Relaxed structures: BN

In BN, a fraction x of the N atoms was replaced by P. Every composition used one cell of 8 atoms with 4 of these sites, and the atoms and the lattice relaxed.

BN (F-43m), relaxed in PBE (VASP):
{"group": "F-43m", "cell": {"a": 3.625}, "sites": [["B", "4a", 0, 0, 0], ["N", "4c", 0.25, 0.25, 0.25]]}

BP (F-43m), relaxed in PBE (VASP):
{"group": "F-43m", "cell": {"a": 4.546}, "sites": [["B", "4a", 0, 0, 0], ["P", "4c", 0.25, 0.25, 0.25]]}
